Cubic MgNbFeAl from first principles

MgNbFeAl was derived from MgNbRuAl (F-43m) by replacing Ru by Fe.

Structure relaxed by PBEsol in the program VASP. Relaxed separately: the hybrid HSE06 (VASP), the machine-learned potential PET-OMat-S and r2SCAN (VASP).

Computing times, on virtual CPUs of a shared Intel Xeon server
Method | k-points | One run
PBEsol (VASP) | 8×8×8 | not given
r2SCAN (VASP) | 8×8×8 | not given
PBE0 (Quantum ESPRESSO) | 5×5×5 | 16 min on 16 CPUs
HSE06 (VASP) | 4×4×4 | not given
RPA@r2SCAN (VASP) | n/a | not given
PET-OMat-S | n/a | under 1 s on 1 CPU
One run is the wall time to compute the 4-atom cell from scratch, at fixed geometry with those k-points, plus any analysis of its bands, orbitals and charges, which differs between methods. Semilocal runs correct the energies, forces and stresses of HSE06 (VASP) for a coarse k-mesh, and a single run's time leaves them out. The RPA's time for a cell covers about twenty starts of its program, on the primitive cell and several k-meshes, which count as one run.

The properties listed below are for a state with no moment on Fe. The HSE06 k-mesh is coarse, which can put its gap about 0.05 eV off.

data_MgNbFeAl
_symmetry_space_group_name_H-M 'F-43m'
_symmetry_Int_Tables_number 216
_cell_length_a 6.112
_cell_length_b 6.112
_cell_length_c 6.112
_cell_angle_alpha 90
_cell_angle_beta 90
_cell_angle_gamma 90
loop_
_atom_site_label
_atom_site_fract_x
_atom_site_fract_y
_atom_site_fract_z
Mg1 0 0 0
Al1 0.25 0.25 0.75
Nb1 0.25 0.25 0.25
Fe1 0 0 0.5

Property | PBEsol | HSE06 | PET-OMat-S | r2SCAN
Band gap (eV) | 0.58 | 0.94 | n/a | 0.71
Formation energy (eV/atom) | −0.088 | 0.258 | −0.077 | 0.010
Volume per atom (Å³) | 14.27 | 14.15 | 14.79 | 14.38
Bulk modulus (GPa) | 149 | n/a | 138 | 151
Harmonic-mean electron mass (m_e) | 0.326 | 0.326 | n/a | 0.348
Shear modulus (GPa) | 64 | n/a | 60 | 68
Debye temperature from elasticity (K) | 456 | n/a | 443 | 469
Highest TO phonon at Γ (cm⁻¹) | 390 | n/a | 372 | 393

In PBEsol the gap is indirect; the valence edge is mainly Fe d; the conduction edge is mainly Nb d. PBE0 typically makes a semiconductor's gap 0.5 eV too wide. The hybrid PBE0 in the program Quantum ESPRESSO disagrees on the band gap, giving 1.69 eV.

At 0 K, PBEsol finds no imaginary vibration at the zone centre. The RPA's numerical error is about 5 meV per atom in a crystal with a clear gap and 15 in one without, or at times three times that, so it doesn't resolve smaller differences. Its formation energies count from magnetic elements whose own energies can be 0.1 to 0.2 eV per atom off. In RPA@r2SCAN (VASP), at the PBEsol geometry and so with some strain energy, this crystal's formation energy from the elements is −0.094 eV/atom.